Relaxed structures: NiAs2

In NiAs2, one Ni atom in 8 was replaced by Co or Cu. All runs used one cell of 24 atoms, in which the atoms and the lattice relaxed.

NiAs2 (Pnnm), relaxed in PBEsol (VASP):
{"group": "Pnnm", "cell": {"a": 4.662, "b": 5.757, "c": 3.573}, "sites": [["As", "4g", 0.2092, 0.6327, 0], ["Ni", "2a", 0, 0, 0]]}

Co substituting for Ni in NiAs2 (Pnnm), 1 in 8, relaxed in PBEsol (VASP):
{"group": "C2/m", "cell": {"a": 9.483, "b": 13.981, "c": 7.454, "beta": 129.48}, "sites": [["As", "4i", 0.2137, 0.5, 0.1321], ["As", "4i", 0.2177, 0, 0.138], ["As", "8j", 0.0811, 0.3772, 0.3687], ["As", "8j", 0.0812, 0.1252, 0.3675], ["As", "8j", 0.2139, 0.2497, 0.1324], ["Co", "2d", 0, 0.5, 0.5], ["Ni", "2c", 0, 0, 0.5], ["Ni", "4g", 0, 0.1242, 0], ["Ni", "4g", 0, 0.3745, 0], ["Ni", "4h", 0, 0.2505, 0.5]]}

Cu substituting for Ni in NiAs2 (Pnnm), 1 in 8, relaxed in PBEsol (VASP):
{"group": "C2/m", "cell": {"a": 9.345, "b": 14.399, "c": 7.42, "beta": 128.92}, "sites": [["As", "4i", 0.077, 0, 0.8664], ["As", "4i", 0.0823, 0.5, 0.8768], ["As", "8j", 0.0786, 0.25, 0.8674], ["As", "8j", 0.2114, 0.1249, 0.6327], ["As", "8j", 0.215, 0.3708, 0.6348], ["Cu", "2d", 0, 0.5, 0.5], ["Ni", "2c", 0, 0, 0.5], ["Ni", "4g", 0, 0.1256, 0], ["Ni", "4g", 0, 0.3742, 0], ["Ni", "4h", 0, 0.2489, 0.5]]}
